Relaxed structures: Sb2Se3

The amount of Ge in a sheet of Sb2Se3 was varied, by putting it in place of one Sb atom (6-fold site) in cells of 60, 40 and 20 atoms. In each cell the atoms and the in-plane lattice relaxed.

A sheet of Sb2Se3, relaxed in PBE:
10
Lattice="10.6036 0 0 0 4.0369 0 0 0 18.0541" pbc="T T F"
Se 8.631 3.028 6.124
Se 5.424 1.009 7.241
Sb 10.183 1.009 7.219
Sb 6.897 3.028 8.373
Se 1.62 3.028 8.526
Se 8.984 1.009 9.528
Sb 3.706 1.009 9.682
Sb 0.421 3.028 10.835
Se 5.18 3.028 10.813
Se 1.972 1.009 11.93

Ge substituting for Sb (6-fold site) in a sheet of Sb2Se3, 4.17% Ge, spin-polarized, relaxed in PBE:
60
Lattice="-9.9575 12.101 0 -9.9575 -12.101 0 0 0 18.0541" pbc="T T F"
Se -11.665 -9.076 5.863
Se -11.649 -5.038 5.873
Se -11.661 -1.003 5.916
Se -1.691 -1.012 5.873
Se -11.661 7.053 5.916
Se -11.886 3.025 6.126
Sb -10.255 -11.088 7.064
Sb -10.255 -7.064 7.064
Sb -10.239 -3.031 7.087
Sb -10.29 1.019 7.15
Sb -10.29 5.032 7.15
Sb -10.239 9.082 7.087
Se -5.226 -3.054 7.283
Se -15.183 -2.996 7.283
Se -5.254 1.002 7.285
Se -15.051 1.132 7.322
Se -15.051 4.918 7.322
Se -5.254 5.048 7.285
Sb -13.507 -5.039 8.238
Sb -3.55 -1.012 8.238
Sb -3.543 3.025 8.242
Sb -13.463 -0.985 8.283
Ge -13.544 3.025 8.278
Sb -13.463 7.036 8.283
Se -8.32 -9.076 8.676
Se -8.318 -5.057 8.666
Se -18.275 -0.994 8.666
Se -8.353 -0.995 8.678
Se -8.357 3.025 8.708
Se -8.353 7.045 8.678
Se -11.588 -7.063 9.336
Se -1.631 1.012 9.336
Se -11.571 -3.037 9.36
Se -11.624 1.052 9.399
Se -11.624 4.998 9.399
Se -11.571 9.088 9.36
Sb -6.375 -7.084 9.78
Sb -16.372 -3.012 9.776
Sb -6.415 -3.038 9.776
Sb -16.332 1.034 9.78
Sb -6.422 1.008 9.796
Sb -6.422 5.042 9.796
Se -14.681 -5.04 10.745
Se -4.724 -1.011 10.745
Se -14.598 3.025 10.688
Se -4.731 -5.043 10.776
Se -14.688 -1.007 10.776
Se -4.713 3.025 10.751
Sb -9.643 -5.05 10.947
Sb -9.643 11.1 10.947
Sb -9.645 -9.076 10.953
Sb -9.693 -1 10.953
Sb -9.678 3.025 10.99
Sb -9.693 7.05 10.953
Se -8.273 -3.025 12.143
Se -8.273 9.076 12.143
Se -8.238 -7.067 12.151
Se -18.196 1.017 12.151
Se -8.272 0.999 12.168
Se -8.272 5.051 12.168

Ge substituting for Sb (6-fold site) in a sheet of Sb2Se3, 6.25% Ge, spin-polarized, relaxed in PBE:
40
Lattice="10.2568 8.046 0 -10.2568 8.046 0 0 0 18.0541" pbc="T T F"
Se -1.843 3.017 5.998
Se 8.396 7.029 6.015
Se -1.861 7.051 6.015
Se -2.02 11.063 6.165
Sb -0.361 1.005 7.157
Se -5.194 5.048 7.244
Sb -0.361 5.029 7.157
Se 5.063 9.033 7.244
Sb -0.414 9.074 7.185
Sb -0.414 13.052 7.185
Se 5.174 4.919 7.277
Se -5.083 9.162 7.277
Sb -3.628 3.017 8.294
Sb 6.663 7.01 8.321
Sb -3.594 7.07 8.321
Ge -3.656 11.063 8.317
Se 1.608 3.017 8.581
Se -8.633 7.031 8.584
Se 1.624 7.05 8.584
Se 1.629 11.063 8.613
Se -1.637 5.036 9.441
Se 8.62 9.044 9.441
Se -1.687 9.111 9.458
Se -1.687 13.015 9.458
Sb 3.667 5.01 9.709
Sb 3.625 9.047 9.73
Sb -6.59 9.071 9.709
Sb 3.625 13.08 9.73
Se -4.972 11.063 10.73
Se 5.184 7.021 10.812
Se -5.072 7.06 10.812
Se 5.198 11.063 10.798
Sb 0.374 3.017 10.89
Sb 0.371 7.04 10.883
Sb 0.369 11.063 10.908
Sb 0.371 15.086 10.883
Se 1.857 5.023 12.027
Se 1.845 9.045 12.05
Se -8.399 9.057 12.027
Se 1.845 13.082 12.05

Ge substituting for Sb (6-fold site) in a sheet of Sb2Se3, 12.5% Ge, spin-polarized, relaxed in PBE:
20
Lattice="10.0975 0 0 0 7.9781 0 0 0 18.0541" pbc="T T F"
Se 8.262 6.981 5.952
Se 8.147 2.992 6.062
Sb 9.71 1.023 7.13
Sb 9.71 4.961 7.13
Se 4.995 1.095 7.277
Se 4.995 4.889 7.277
Ge 6.514 2.992 8.301
Sb 6.544 6.981 8.273
Se 1.601 2.992 8.642
Se 1.628 6.981 8.629
Se 8.383 1.052 9.381
Se 8.383 4.932 9.381
Sb 3.642 1.02 9.734
Sb 3.642 4.964 9.734
Se 5.294 2.992 10.741
Se 5.2 6.981 10.808
Sb 0.365 6.981 10.924
Sb 0.352 2.992 10.953
Se 1.803 0.999 12.107
Se 1.803 4.984 12.107
